Hf3TiBi2As2 (P3m1)

This crystal was modelled from Hf3ZrBi2As2 (P3m1) by replacing Zr by Ti.

How was it computed?
The DFT code relaxed the cell in r2SCAN, with the DFT code's soft PAW datasets, plane waves to 500 eV, Gaussian smearing of 0.1 eV. A copy was also relaxed with the hybrid HSE06 and PBEsol.

Computing times, on virtual CPUs of a shared AMD EPYC server
Method | k-points | One run
r2SCAN | 12×12×3 | 2.4 min on 1 CPU
PBEsol | 12×12×3 | 85 s on 1 CPU
HSE06 | 10×10×3 | 87 s on 8 CPUs
HSEsol | 10×10×3 | 86 s on 8 CPUs
One run is the wall time to compute the 8-atom cell from scratch, at fixed geometry with those k-points, plus any analysis of its bands, orbitals and charges, which differs between methods.

HSE06 tends to make a metal's bands too wide and its moments too large, so a GGA is often nearer to measurement. The density of states is a broadened average over interpolated bands, and can be 20% or more from the value at the Fermi level itself.

Where are the atoms?
The crystal is trigonal, P3m1 (No. 156), with a = 3.903 Å, c = 13.214 Å. Its sites are As 1c (2/3, 1/3, 0.3984), 1c (2/3, 1/3, 0.8878); Ti 1b (1/3, 2/3, 0.7948); Hf 1a (0, 0, 0.9938), 1a (0, 0, 0.2926), 1b (1/3, 2/3, 0.5043); Bi 1a (0, 0, 0.6547), 1b (1/3, 2/3, 0.1436).

What is known of its stability?
At 0 K, PBEsol finds no imaginary vibration at the zone centre.

What does the calculation predict?
Property | Method and value
Formation energy (eV/atom) | r2SCAN gives −0.720, HSE06 gives −0.737, PBEsol gives −0.670
Volume per atom (Å³) | r2SCAN gives 21.80, HSE06 gives 21.59, PBEsol gives 21.23
Bulk modulus (GPa) | r2SCAN gives 110, PBEsol gives 112
Density of states at E_F (states/eV per atom) | r2SCAN gives 0.28, HSE06 gives 0.22, PBEsol gives 0.27
Shear modulus (GPa) | r2SCAN gives 59, PBEsol gives 58
Debye temperature from elasticity (K) | r2SCAN gives 276, PBEsol gives 272

It has no band gap in r2SCAN, and the states at the Fermi level are mainly Hf d and Ti d. It has none in HSE06 or HSEsol either.